Relaxed structures: InGaPAs

Biaxial strain was applied to InGaPAs in the (001) plane. Positive strain is tensile. Indices refer to the conventional cell of the ordered crystal (Cm). The atoms and the rest of the lattice relaxed, so that the only stress is the imposed one.

InGaPAs (Cm), -0.75% biaxial strain in the (001) plane, relaxed in PBE (VASP):
{"group": "Cm", "cell": {"a": 13.591, "b": 4.095, "c": 7.214, "beta": 99.45}, "sites": [["As", "2a", 0.0587, 0, 0.7017], ["As", "2a", 0.0667, 0.5, 0.1742], ["Ga", "2a", 0.2522, 0.5, 0.2456], ["Ga", "2a", 0.4986, 0.5, 0.0044], ["In", "2a", 0.2558, 0, 0.7559], ["In", "2a", 0.4942, 0, 0.4915], ["P", "2a", 0.3031, 0, 0.42], ["P", "2a", 0.3208, 0.5, 0.9568]]}

InGaPAs (Cm), -1.5% biaxial strain in the (001) plane, relaxed in PBE (VASP):
{"group": "Cm", "cell": {"a": 13.489, "b": 4.064, "c": 7.249, "beta": 99.1}, "sites": [["As", "2a", 0.0585, 0, 0.7019], ["As", "2a", 0.0666, 0.5, 0.1741], ["Ga", "2a", 0.2524, 0.5, 0.2458], ["Ga", "2a", 0.4987, 0.5, 0.0041], ["In", "2a", 0.2561, 0, 0.7556], ["In", "2a", 0.4945, 0, 0.491], ["P", "2a", 0.3028, 0, 0.4203], ["P", "2a", 0.3206, 0.5, 0.9572]]}

InGaPAs (Cm), -2.25% biaxial strain in the (001) plane, relaxed in PBE (VASP):
{"group": "Cm", "cell": {"a": 13.386, "b": 4.033, "c": 7.285, "beta": 98.76}, "sites": [["As", "2a", 0.0582, 0, 0.7022], ["As", "2a", 0.0665, 0.5, 0.1741], ["Ga", "2a", 0.2526, 0.5, 0.2459], ["Ga", "2a", 0.4988, 0.5, 0.0037], ["In", "2a", 0.2563, 0, 0.7554], ["In", "2a", 0.4948, 0, 0.4905], ["P", "2a", 0.3025, 0, 0.4207], ["P", "2a", 0.3203, 0.5, 0.9576]]}

InGaPAs (Cm), -2.25% biaxial strain in the (001) plane, other dimensions held, relaxed in PBE (VASP):
{"group": "Cm", "cell": {"a": 13.386, "b": 4.033, "c": 7.176, "beta": 99.59}, "sites": [["As", "2a", 0.0584, 0, 0.7026], ["As", "2a", 0.0668, 0.5, 0.1742], ["Ga", "2a", 0.2526, 0.5, 0.2456], ["Ga", "2a", 0.4986, 0.5, 0.0044], ["In", "2a", 0.2561, 0, 0.7551], ["In", "2a", 0.4945, 0, 0.4904], ["P", "2a", 0.3025, 0, 0.4202], ["P", "2a", 0.3205, 0.5, 0.9576]]}
